Relaxed structures: ZnCd2Se2Te

One point defect at a time was put into ZnCd2Se2Te: Se vacancy (next to 3 Cd and 1 Zn); Zn-on-Te antisite. The perfect cell has 24 atoms. Its lattice was held, and the atoms relaxed.

A neutral Se vacancy (next to 3 Cd and 1 Zn) in ZnCd2Se2Te (P3m1), 24-atom cell, relaxed in r2SCAN (VASP):
23
Lattice="8.6684 0 0 -4.3342 7.507 0 0 0 10.6118" pbc="T T T"
Zn 8.6 0.072 0.26
Te 2.144 1.35 0.679
Te 6.391 1.321 0.748
Te 4.293 5.025 0.692
Te -0.02 5.03 0.768
Cd 2.13 1.321 3.572
Cd 6.521 1.251 3.61
Cd 0.049 4.967 3.632
Cd 4.261 5.009 3.574
Se -2.178 6.266 4.407
Se 4.324 2.515 4.475
Se -0.015 2.477 4.609
Se 2.167 6.281 4.568
Cd -1.621 5.945 6.941
Cd 4.147 2.662 7.16
Cd -0.353 1.571 7.253
Cd 2.641 6.581 7.329
Se 1.992 3.954 7.882
Se 4.403 0.095 7.99
Se 6.525 3.631 7.987
Zn 2.097 3.86 10.278
Zn -2.159 3.826 10.416
Zn -0.072 7.483 10.418

A neutral Se vacancy (next to 3 Cd and 1 Zn) in ZnCd2Se2Te (P3m1), 24-atom cell, relaxed in PBE (VASP):
23
Lattice="8.7624 0 0 -4.3812 7.5884 0 0 0 10.7193" pbc="T T T"
Zn 8.707 0.079 0.328
Te 6.462 1.342 0.749
Te 2.18 1.383 0.708
Te 4.361 5.08 0.721
Te -0.005 5.091 0.771
Cd 2.163 1.335 3.624
Cd 6.596 1.266 3.63
Cd 4.318 5.053 3.623
Cd 0.049 5.016 3.656
Se 4.381 2.537 4.527
Se -2.192 6.33 4.45
Se -0.014 2.502 4.638
Se 2.19 6.346 4.582
Cd -1.649 6.018 7.011
Cd 4.208 2.707 7.236
Cd -0.448 1.534 7.276
Cd 2.603 6.613 7.371
Se 2.036 4.002 7.968
Se 4.428 0.106 8.076
Se 6.605 3.679 8.069
Zn 2.145 3.92 10.387
Zn -2.165 3.878 10.524
Zn -0.081 7.571 10.533

A neutral Zn-on-Te antisite in ZnCd2Se2Te (P3m1), 24-atom cell, relaxed in r2SCAN (VASP):
{"group": "P3m1", "cell": {"a": 8.668, "c": 10.612}, "sites": [["Cd", "1a", 0, 0, 0.3803], ["Cd", "1b", "1/3", "2/3", 0.6771], ["Cd", "3d", 0.0071, 0.5036, 0.3304], ["Cd", "3d", 0.3335, 0.1667, 0.6739], ["Se", "1b", "1/3", "2/3", 0.4245], ["Se", "1c", "2/3", "1/3", 0.756], ["Se", "3d", 0.1659, 0.3319, 0.7584], ["Se", "3d", 0.3406, 0.1703, 0.4207], ["Te", "3d", 0.0009, 0.5004, 0.0666], ["Zn", "1a", 0, 0, 0.0447], ["Zn", "1c", "2/3", "1/3", 0.988], ["Zn", "3d", 0.1616, 0.3231, 0.9932]]}

A neutral Zn-on-Te antisite in ZnCd2Se2Te (P3m1), 24-atom cell, relaxed in PBE (VASP):
{"group": "P3m1", "cell": {"a": 8.762, "c": 10.719}, "sites": [["Cd", "1a", 0, 0, 0.3775], ["Cd", "1b", "1/3", "2/3", 0.6755], ["Cd", "3d", 0.0064, 0.5032, 0.3318], ["Cd", "3d", 0.3334, 0.1667, 0.6736], ["Se", "1b", "1/3", "2/3", 0.4233], ["Se", "1c", "2/3", "1/3", 0.7557], ["Se", "3d", 0.1661, 0.3322, 0.758], ["Se", "3d", 0.3404, 0.1702, 0.4208], ["Te", "3d", 0.0001, 0.5001, 0.0679], ["Zn", "1a", 0, 0, 0.0468], ["Zn", "1c", "2/3", "1/3", 0.9878], ["Zn", "3d", 0.1635, 0.3271, 0.9924]]}
